Relaxed structures: TaC

In TaC, one Ta atom in 16 was replaced by V or W. All runs used one cell of 32 atoms, in which the atoms and the lattice relaxed.

V substituting for Ta in TaC (Fm-3m), 1 in 16, relaxed in PBE (VASP):
{"group": "Im-3m", "cell": {"a": 8.928}, "sites": [["C", "8c", 0.25, 0.25, 0.25], ["C", "12d", 0, 0.25, 0.5], ["C", "12e", 0, 0, 0.2469], ["Ta", "6b", 0, 0, 0.5], ["Ta", "24h", 0, 0.2483, 0.2483], ["V", "2a", 0, 0, 0]]}

W substituting for Ta in TaC (Fm-3m), 1 in 16, relaxed in PBE (VASP):
{"group": "Im-3m", "cell": {"a": 8.943}, "sites": [["C", "8c", 0.25, 0.25, 0.25], ["C", "12d", 0, 0.25, 0.5], ["C", "12e", 0, 0, 0.2492], ["Ta", "6b", 0, 0, 0.5], ["Ta", "24h", 0, 0.2499, 0.2499], ["W", "2a", 0, 0, 0]]}
